Relaxed structures: BaSrPt

In BaSrPt, one Pt atom in 8 was replaced by Al, Co or Au. All runs used one cell of 24 atoms, in which the atoms and the lattice relaxed.

BaSrPt (F-43m), relaxed in r2SCAN+rVV10:
{"group": "F-43m", "cell": {"a": 7.477}, "sites": [["Ba", "4a", 0, 0, 0], ["Pt", "4d", 0.25, 0.25, 0.75], ["Sr", "4b", 0, 0, 0.5]]}

Al substituting for Pt in BaSrPt (F-43m), 1 in 8, spin-polarized, relaxed in r2SCAN:
{"group": "F-43m", "cell": {"a": 15.203}, "sites": [["Al", "4d", 0.25, 0.25, 0.75], ["Ba", "16e", 0.1216, 0.1216, 0.6216], ["Ba", "16e", 0.1252, 0.1252, 0.1252], ["Pt", "4c", 0.25, 0.25, 0.25], ["Pt", "24f", 0, 0, 0.25], ["Sr", "16e", 0.1211, 0.1211, 0.8789], ["Sr", "16e", 0.1272, 0.1272, 0.3728]]}

Al substituting for Pt in BaSrPt (F-43m), 1 in 8, spin-polarized, relaxed in PBEsol:
{"group": "F-43m", "cell": {"a": 14.973}, "sites": [["Al", "4d", 0.25, 0.25, 0.75], ["Ba", "16e", 0.1211, 0.1211, 0.6211], ["Ba", "16e", 0.1253, 0.1253, 0.1253], ["Pt", "4c", 0.25, 0.25, 0.25], ["Pt", "24f", 0, 0, 0.2498], ["Sr", "16e", 0.1211, 0.1211, 0.8789], ["Sr", "16e", 0.1273, 0.1273, 0.3727]]}

Al substituting for Pt in BaSrPt (F-43m), 1 in 8, spin-polarized, relaxed in r2SCAN+rVV10:
{"group": "F-43m", "cell": {"a": 15.099}, "sites": [["Al", "4d", 0.25, 0.25, 0.75], ["Ba", "16e", 0.1216, 0.1216, 0.6216], ["Ba", "16e", 0.1252, 0.1252, 0.1252], ["Pt", "4c", 0.25, 0.25, 0.25], ["Pt", "24f", 0, 0, 0.25], ["Sr", "16e", 0.1209, 0.1209, 0.8791], ["Sr", "16e", 0.1271, 0.1271, 0.3729]]}

Co substituting for Pt in BaSrPt (F-43m), 1 in 8, relaxed in r2SCAN:
{"group": "F-43m", "cell": {"a": 15.004}, "sites": [["Ba", "16e", 0.1301, 0.1301, 0.1301], ["Ba", "16e", 0.1352, 0.1352, 0.6352], ["Co", "4d", 0.25, 0.25, 0.75], ["Pt", "4c", 0.25, 0.25, 0.25], ["Pt", "24f", 0, 0, 0.2499], ["Sr", "16e", 0.1165, 0.1165, 0.3835], ["Sr", "16e", 0.1171, 0.1171, 0.8829]]}

Co substituting for Pt in BaSrPt (F-43m), 1 in 8, relaxed in PBEsol:
{"group": "F-43m", "cell": {"a": 14.774}, "sites": [["Ba", "16e", 0.1297, 0.1297, 0.1297], ["Ba", "16e", 0.1345, 0.1345, 0.6345], ["Co", "4d", 0.25, 0.25, 0.75], ["Pt", "4c", 0.25, 0.25, 0.25], ["Pt", "24f", 0, 0, 0.2499], ["Sr", "16e", 0.1171, 0.1171, 0.3829], ["Sr", "16e", 0.118, 0.118, 0.882]]}

Co substituting for Pt in BaSrPt (F-43m), 1 in 8, relaxed in r2SCAN+rVV10:
{"group": "F-43m", "cell": {"a": 14.892}, "sites": [["Ba", "16e", 0.1294, 0.1294, 0.1294], ["Ba", "16e", 0.1345, 0.1345, 0.6345], ["Co", "4d", 0.25, 0.25, 0.75], ["Pt", "4c", 0.25, 0.25, 0.25], ["Pt", "24f", 0, 0, 0.25], ["Sr", "16e", 0.1176, 0.1176, 0.3824], ["Sr", "16e", 0.1181, 0.1181, 0.8819]]}

Au substituting for Pt in BaSrPt (F-43m), 1 in 8, spin-polarized, relaxed in r2SCAN:
{"group": "F-43m", "cell": {"a": 15.122}, "sites": [["Au", "4d", 0.25, 0.25, 0.75], ["Ba", "16e", 0.1224, 0.1224, 0.6224], ["Ba", "16e", 0.125, 0.125, 0.125], ["Pt", "4c", 0.25, 0.25, 0.25], ["Pt", "24f", 0, 0, 0.2499], ["Sr", "16e", 0.1228, 0.1228, 0.8772], ["Sr", "16e", 0.1262, 0.1262, 0.3738]]}

Au substituting for Pt in BaSrPt (F-43m), 1 in 8, spin-polarized, relaxed in PBEsol:
{"group": "F-43m", "cell": {"a": 14.909}, "sites": [["Au", "4d", 0.25, 0.25, 0.75], ["Ba", "16e", 0.1221, 0.1221, 0.6221], ["Ba", "16e", 0.1252, 0.1252, 0.1252], ["Pt", "4c", 0.25, 0.25, 0.25], ["Pt", "24f", 0, 0, 0.25], ["Sr", "16e", 0.1225, 0.1225, 0.8776], ["Sr", "16e", 0.1264, 0.1264, 0.3736]]}

Au substituting for Pt in BaSrPt (F-43m), 1 in 8, spin-polarized, relaxed in r2SCAN+rVV10:
{"group": "F-43m", "cell": {"a": 15.014}, "sites": [["Au", "4d", 0.25, 0.25, 0.75], ["Ba", "16e", 0.1224, 0.1224, 0.6224], ["Ba", "16e", 0.1249, 0.1249, 0.1249], ["Pt", "4c", 0.25, 0.25, 0.25], ["Pt", "24f", 0, 0, 0.2499], ["Sr", "16e", 0.123, 0.123, 0.877], ["Sr", "16e", 0.1262, 0.1262, 0.3738]]}

Au substituting for Pt in BaSrPt (F-43m), 1 in 8, spin-polarized, relaxed in HSE06:
{"group": "F-43m", "cell": {"a": 15.211}, "sites": [["Au", "4d", 0.25, 0.25, 0.75], ["Ba", "16e", 0.1222, 0.1222, 0.6222], ["Ba", "16e", 0.1257, 0.1257, 0.1257], ["Pt", "4c", 0.25, 0.25, 0.25], ["Pt", "24f", 0, 0, 0.2499], ["Sr", "16e", 0.1218, 0.1218, 0.8782], ["Sr", "16e", 0.1261, 0.1261, 0.3739]]}
